Crystal record: Bi2MnNiO6 (R3)

Bi2MnNiO6 was built from Bi2FeNiO6 (R3; itself made from BiFeO3 by substitution) by replacing Fe by Mn.

Structure relaxed by PBEsol in the program VASP. Relaxed separately: the machine-learned potential MACE-MPA-0.

Computing times, on virtual CPUs of a shared server
Method | k-points | One run
PBEsol (VASP) | 7×7×7 | 3.5 min on 4 CPUs
MACE-MPA-0 | n/a | under 1 s on 1 CPU
One run is the wall time to compute the 10-atom cell from scratch, at fixed geometry with those k-points, plus any analysis of its bands, orbitals and charges, which differs between methods.

Spin-orbit coupling is left out of the properties listed below, though the crystal holds Bi. The formation energy's elemental references include antiferromagnetic fcc Mn. Bulk Bi2MnNiO6 was computed with parallel spins. At its relaxed geometry under PBEsol, one antiparallel start ends about 35 meV per magnetic atom higher, and no other order was tried.

The crystal is trigonal (R3). Its primitive cell in extended XYZ format, in Å:
10
Lattice="4.4247 2.7349 -1.579 4.4247 0 3.158 4.4247 -2.7349 -1.579" pbc="T T T"
O 6.082 -1.08 2.101
O 6.082 2.359 -0.115
O 6.082 -1.279 -1.986
O 8.264 0.355 1.565
O 8.264 1.178 -1.09
O 8.264 -1.533 -0.475
Mn 2.856 0 0
Ni 9.537 0 0
Bi 6.5 0 0
Bi 13.119 0 0

At 0 K, MACE-MPA-0 finds no imaginary vibration in a supercell of 80 atoms.

Property | PBEsol | MACE-MPA-0
Band gap (eV) | 0.53 | n/a
Formation energy (eV/atom) | −1.338 | n/a
Spin moment per atom (μB) | 0.50 | n/a
Volume per atom (Å³) | 11.46 | 12.32
Bulk modulus (GPa) | n/a | 109

In PBEsol the valence edge is mainly Ni d and O p; the conduction edge is mainly Ni d and Mn d. Local-orbital PBE in the program CP2K disagrees on the band gap, giving 0.92 eV.

A sample of this composition has been made, with a cell that fits C2 (Shimakawa et al., 2011).